Relaxed structures: ScGaAl2P4

One point defect at a time was put into strained ScGaAl2P4: P vacancy (next to 4 Al, 1 Ga and 1 Sc); Ga-on-Sc antisite; Ga vacancy. The perfect cell has 32 atoms. Its lattice was held, and the atoms relaxed.

ScGaAl2P4 (P4/mmm), under +3% of biaxial strain in the (001) plane, relaxed in r2SCAN:
{"group": "P4/mmm", "cell": {"a": 3.751, "c": 10.088}, "sites": [["Al", "2g", 0, 0, 0.2525], ["Ga", "1d", 0.5, 0.5, 0.5], ["P", "1a", 0, 0, 0], ["P", "1b", 0, 0, 0.5], ["P", "2h", 0.5, 0.5, 0.26], ["Sc", "1c", 0.5, 0.5, 0]]}

A neutral P vacancy (next to 4 Al, 1 Ga and 1 Sc) in ScGaAl2P4 (P4/mmm), under +3% of biaxial strain in the (001) plane, 32-atom cell, relaxed in r2SCAN:
{"group": "I4mm", "cell": {"a": 7.502, "c": 20.176}, "sites": [["Al", "8c", 0.2291, 0.2291, 0.124], ["Al", "8c", 0.2485, 0.2485, 0.3764], ["Ga", "2a", 0, 0, 0.0003], ["Ga", "2a", 0, 0, 0.4964], ["Ga", "4b", 0, 0.5, 0.4992], ["P", "2a", 0, 0, 0.122], ["P", "2a", 0, 0, 0.3778], ["P", "2a", 0, 0, 0.881], ["P", "4b", 0, 0.5, 0.12], ["P", "4b", 0, 0.5, 0.3787], ["P", "8c", 0.243, 0.243, 0.5037], ["P", "8c", 0.2468, 0.2468, 0.7457], ["Sc", "2a", 0, 0, 0.252], ["Sc", "2a", 0, 0, 0.7573], ["Sc", "4b", 0, 0.5, 0.2494]]}

A neutral Ga-on-Sc antisite in ScGaAl2P4 (P4/mmm), under +3% of biaxial strain in the (001) plane, 32-atom cell, relaxed in r2SCAN:
{"group": "I4/mmm", "cell": {"a": 7.502, "c": 20.176}, "sites": [["Al", "16m", 0.2498, 0.2498, 0.3744], ["Ga", "2b", 0, 0, 0.5], ["Ga", "4d", 0, 0.5, 0.25], ["Ga", "4e", 0, 0, 0.2498], ["P", "4e", 0, 0, 0.1297], ["P", "4e", 0, 0, 0.3771], ["P", "8f", 0.25, 0.25, 0.25], ["P", "8g", 0, 0.5, 0.1301], ["P", "8h", 0.2479, 0.2479, 0.5], ["Sc", "2a", 0, 0, 0], ["Sc", "4c", 0, 0.5, 0]]}

A neutral Ga vacancy in ScGaAl2P4 (P4/mmm), under +3% of biaxial strain in the (001) plane, 32-atom cell, relaxed in r2SCAN:
{"group": "I4/mmm", "cell": {"a": 7.502, "c": 20.176}, "sites": [["Al", "16m", 0.2439, 0.2439, 0.3774], ["Ga", "2a", 0, 0, 0], ["Ga", "4c", 0, 0.5, 0], ["P", "4e", 0, 0, 0.1239], ["P", "4e", 0, 0, 0.3827], ["P", "8f", 0.25, 0.25, 0.25], ["P", "8g", 0, 0.5, 0.12], ["P", "8h", 0.2361, 0.2361, 0], ["Sc", "4d", 0, 0.5, 0.25], ["Sc", "4e", 0, 0, 0.2525]]}
